Computed properties of Pt6Ni2Al (C2/m)

The starting structure is a calculated one from the Alexandria database (agm003504803).

r2SCAN: meta-GGA DFT (our DFT code), gave the structure
HSE06: hybrid DFT (our DFT code), at the r2SCAN geometry
PBEsol: plane-wave DFT (our DFT code), relaxed for itself

Computing times, on virtual CPUs of a shared AMD EPYC server
Method | k-points | One run
r2SCAN (our DFT code) | 9×9×4 | 2.3 min on 2 CPUs
r2SCAN (VASP) | 9×9×4 | not given
PBEsol (our DFT code) | 9×9×4 | 2.2 min on 1 CPU
r2SCAN+rVV10 (our DFT code) | 9×9×4 | 1.8 min on 2 CPUs
HSE06 (our DFT code) | 9×9×4 | 1.7 min on 16 CPUs
PBEsol+DMFT (w2dynamics) | 10×10×4 | not given
One run is the wall time to compute the 9-atom cell from scratch, at fixed geometry with those k-points, plus any analysis of its bands, orbitals and charges, which differs between methods. DMFT's k-points and times are for primitive cells, which can have fewer atoms, and one run covers its bands and all the iterations of its loop.

r2SCAN tends to overstate a metal's moments. HSE06 tends to make a metal's bands too wide and its moments too large, so a GGA is often nearer to measurement. The density of states is a broadened average over interpolated bands, and can be 20% or more from the value at the Fermi level itself. The spins were started parallel, and another order may lie lower.

The crystal is monoclinic (C2/m). Its primitive cell in JSON:
{"lattice_angstrom": [[4.222, -1.9443, 0.0025], [4.222, 1.9443, 0.0025], [-2.1484, 0.0, 7.7684]], "species": ["Al", "Ni", "Ni", "Pt", "Pt", "Pt", "Pt", "Pt", "Pt"], "fractional": [[0.0, 0.0, 0.0], [0.3252, 0.3252, 0.77], [0.6748, 0.6748, 0.23], [0.0052, 0.0052, 0.3159], [0.9948, 0.9948, 0.6841], [0.336, 0.336, 0.4459], [0.664, 0.664, 0.5541], [0.339, 0.339, 0.0998], [0.661, 0.661, 0.9002]]}

At 0 K, PBEsol finds no imaginary vibration at the zone centre.

Formation energy (eV/atom): r2SCAN gives −0.373, PBEsol gives −0.335
Spin moment per atom (μB): r2SCAN gives 0.28, HSE06 gives 0.38, PBEsol gives 0.10
Volume per atom (Å³): r2SCAN gives 14.17, PBEsol gives 13.85
Bulk modulus (GPa): PBEsol gives 253
Density of states at E_F (states/eV per atom): r2SCAN gives 0.65, HSE06 gives 0.39, PBEsol gives 1.19

It has no band gap in r2SCAN, and the states at the Fermi level are mainly Pt d and Ni d. It has none in HSE06 either. Dynamical mean-field theory (PBEsol+DMFT in w2dynamics; U = 8.5 eV and J = 0.93 eV on Ni d) describes the paramagnet at 600 K. Such results depend on U and J. The paramagnet is a Fermi liquid. It has a mass enhancement of 1.6 and no large unscreened d moment.